Relaxed structures: NbN

In NbN, every Nb atom was replaced by Zr, Mo, Hf or Ta. Each began in the structure of NbN, and the atoms and the lattice relaxed within its symmetry.

ZrN (P-6m2), relaxed in PBE (GPAW):
{"group": "P-6m2", "cell": {"a": 3.13, "c": 2.912}, "sites": [["N", "1a", 0, 0, 0], ["Zr", "1d", "1/3", "2/3", 0.5]]}

ZrN (P-6m2), held on the lattice of NbN, relaxed in PBE (GPAW):
{"group": "P-6m2", "cell": {"a": 2.954, "c": 2.875}, "sites": [["N", "1a", 0, 0, 0], ["Zr", "1d", "1/3", "2/3", 0.5]]}
